NaCoCl3 (Cmcm)

The starting structure is that of NaFeF3 (Cmcm), with F replaced by Cl and Fe replaced by Co.

How was it computed?
We optimised the atoms and lattice with plane-wave PBEsol in VASP, keeping the symmetry. For comparison we relaxed it with the machine-learned potential MACE-MPA-0.

Computing times, on virtual CPUs of a shared server
Method | k-points | One run
PBEsol (VASP) | 8×8×3 | 7.2 min on 12 CPUs
MACE-MPA-0 | n/a | under 1 s on 1 CPU
One run is the wall time to compute the 10-atom cell from scratch, at fixed geometry with those k-points, plus any analysis of its bands, orbitals and charges, which differs between methods.

PBEsol often misses the gap of magnetic compounds like this one. The spins were started parallel, and another order may lie lower.

Where are the atoms?
The crystal is orthorhombic (Cmcm). Its primitive cell in POSCAR format:
NaCoCl3
1.0
5.2588 3.4178 0
-6.2719 -0.0088 0
0 0 8.942
Na Cl Co
2 6 2
Direct
0.2518 0.7482 0.75
0.7482 0.2518 0.25
0.93 0.07 0.75
0.07 0.93 0.25
0.3707 0.6293 0.0541
0.6293 0.3707 0.9459
0.3707 0.6293 0.4459
0.6293 0.3707 0.5541
0 0 0
0 0 0.5

Na has 8 Cl at 2.79 to 3.07 Å; Co has 6 Cl at 2.39 to 2.41 Å.

What does the calculation predict?
Formation energy (eV/atom): PBEsol gives −1.034, MACE-MPA-0 gives −1.107
Spin moment per atom (μB): PBEsol gives 0.60
Volume per atom (Å³): PBEsol gives 19.13, MACE-MPA-0 gives 20.66
Bulk modulus (GPa): MACE-MPA-0 gives 37

It has no band gap in PBEsol. mBJ in the program VASP has no result, as it failed a test of convergence.

What is known of its stability?
At 0 K, MACE-MPA-0 finds no imaginary vibration in a supercell of 40 atoms.